Relaxed structures: HfNbTi2O8

One point defect at a time was put into HfNbTi2O8: O vacancy (next to 1 Nb and 2 Ti); Hf-on-Ti antisite. The perfect cell has 36 atoms. Its lattice was held, and the atoms relaxed.

HfNbTi2O8 (Immm), spin-polarized, relaxed in r2SCAN:
{"group": "Immm", "cell": {"a": 6.16, "b": 6.636, "c": 6.673}, "sites": [["Hf", "2a", 0, 0, 0], ["Nb", "2b", 0, 0.5, 0.5], ["O", "4g", 0, 0.3114, 0], ["O", "4h", 0, 0.1922, 0.5], ["O", "8m", 0.2407, 0.5, 0.3015], ["Ti", "4f", 0.2473, 0.5, 0]]}

HfNbTi2O8 (Immm), spin-polarized, relaxed in PBEsol:
{"group": "Immm", "cell": {"a": 6.103, "b": 6.63, "c": 6.663}, "sites": [["Hf", "2a", 0, 0, 0], ["Nb", "2b", 0, 0.5, 0.5], ["O", "4g", 0, 0.3111, 0], ["O", "4h", 0, 0.1932, 0.5], ["O", "8m", 0.241, 0.5, 0.2989], ["Ti", "4f", 0.2475, 0.5, 0]]}

A neutral O vacancy (next to 1 Nb and 2 Ti) in HfNbTi2O8 (Immm), 36-atom cell, spin-polarized, relaxed in r2SCAN:
{"group": "Imm2", "cell": {"a": 6.673, "b": 18.48, "c": 6.636}, "sites": [["Hf", "2b", 0, 0.5, 0.9984], ["Hf", "4d", 0, 0.1653, 0.0006], ["Nb", "2a", 0, 0, 0.0659], ["Nb", "4d", 0, 0.3323, 0.992], ["O", "2a", 0, 0, 0.6424], ["O", "2b", 0, 0.5, 0.3091], ["O", "2b", 0, 0.5, 0.6885], ["O", "4d", 0, 0.1684, 0.6897], ["O", "4d", 0, 0.1711, 0.3082], ["O", "4d", 0, 0.335, 0.6912], ["O", "4d", 0, 0.3367, 0.3062], ["O", "8e", 0.1969, 0.0776, 0.0104], ["O", "8e", 0.1983, 0.2524, 0.9996], ["O", "8e", 0.1999, 0.4134, 0.9943], ["Ti", "4d", 0, 0.0872, 0.5083], ["Ti", "4d", 0, 0.2505, 0.4926], ["Ti", "4d", 0, 0.4181, 0.497]]}

A neutral O vacancy (next to 1 Nb and 2 Ti) in HfNbTi2O8 (Immm), 36-atom cell, spin-polarized, relaxed in PBEsol (doubtful):
{"group": "Imm2", "cell": {"a": 6.663, "b": 18.309, "c": 6.63}, "sites": [["Hf", "2a", 0, 0, 0.0044], ["Hf", "4d", 0, 0.3352, 0.9984], ["Nb", "2b", 0, 0.5, 0.9316], ["Nb", "4d", 0, 0.1678, 0.008], ["O", "2a", 0, 0, 0.3122], ["O", "2a", 0, 0, 0.692], ["O", "2b", 0, 0.5, 0.3582], ["O", "4d", 0, 0.1641, 0.695], ["O", "4d", 0, 0.1651, 0.3076], ["O", "4d", 0, 0.3273, 0.6926], ["O", "4d", 0, 0.3307, 0.3103], ["O", "8e", 0.1988, 0.4229, 0.9901], ["O", "8e", 0.2007, 0.248, 0.999], ["O", "8e", 0.2012, 0.087, 0.0054], ["Ti", "4d", 0, 0.0818, 0.5054], ["Ti", "4d", 0, 0.2498, 0.5042], ["Ti", "4d", 0, 0.4128, 0.4937]]}

A neutral Hf-on-Ti antisite in HfNbTi2O8 (Immm), 36-atom cell, spin-polarized, relaxed in r2SCAN:
36
Lattice="0 -6.6357 0 0 0 6.6727 -9.2401 -3.3178 -3.3364" pbc="T T T"
O -7.657 -3.318 -2.047
O -7.759 -6.636 -1.32
O -4.555 -6.636 -1.328
O -6.083 -8.673 0
Hf -6.151 -6.636 0
Nb -3.09 -6.636 0
Hf -0.023 -6.636 0
O -6.083 -4.598 0
O -3.044 -4.595 0
O 0 -4.572 0
Hf -7.683 -3.318 0
Ti -4.55 -3.318 0
Ti -1.499 -3.318 0
O 0 -2.064 0
O -3.044 -2.041 0
O -7.759 -6.636 1.32
O -4.555 -6.636 1.328
O -1.601 -6.636 1.332
O -7.657 -3.318 2.047
O -4.669 -3.318 2.011
O -1.49 -3.318 2.003
O -6.174 -7.917 3.336
Ti -7.717 -6.636 3.336
Ti -4.641 -6.636 3.336
Ti -1.634 -6.636 3.336
O -6.174 -5.354 3.336
O -3.104 -5.379 3.336
O -0.084 -5.332 3.336
Nb -6.112 -3.318 3.336
Hf -3.057 -3.318 3.336
Nb -0.006 -3.318 3.336
O -3.104 -1.257 3.336
O -0.084 -1.304 3.336
O -4.669 -3.318 4.661
O -1.49 -3.318 4.669
O -1.601 -6.636 5.341

A neutral Hf-on-Ti antisite in HfNbTi2O8 (Immm), 36-atom cell, spin-polarized, relaxed in PBEsol:
36
Lattice="0 -6.6298 0 0 0 6.6634 -9.1547 -3.3149 -3.3317" pbc="T T T"
O -7.585 -3.315 -2.039
O -7.682 -6.63 -1.341
O -4.516 -6.63 -1.347
O -6.011 -8.666 0
Hf -6.102 -6.63 0
Nb -3.071 -6.63 0
Hf -0.028 -6.63 0
O -6.011 -4.594 0
O -3.028 -4.6 0
Hf -7.613 -3.315 0
Ti -4.495 -3.315 0
Ti -1.47 -3.315 0
O -3.028 -2.03 0
O -7.682 -6.63 1.341
O -4.516 -6.63 1.347
O -1.59 -6.63 1.344
O -7.585 -3.315 2.039
O -4.621 -3.315 1.991
O -1.478 -3.315 1.978
O -9.151 -7.888 3.332
O -6.115 -7.922 3.332
Ti -7.64 -6.63 3.332
Ti -4.609 -6.63 3.332
Ti -1.631 -6.63 3.332
O -9.151 -5.372 3.332
O -3.078 -5.371 3.332
O -6.115 -5.337 3.332
O -0.09 -5.323 3.332
Nb -6.053 -3.315 3.332
Hf -3.022 -3.315 3.332
Nb -0.007 -3.315 3.332
O -3.078 -1.259 3.332
O -0.09 -1.307 3.332
O -4.621 -3.315 4.672
O -1.478 -3.315 4.685
O -1.59 -6.63 5.319
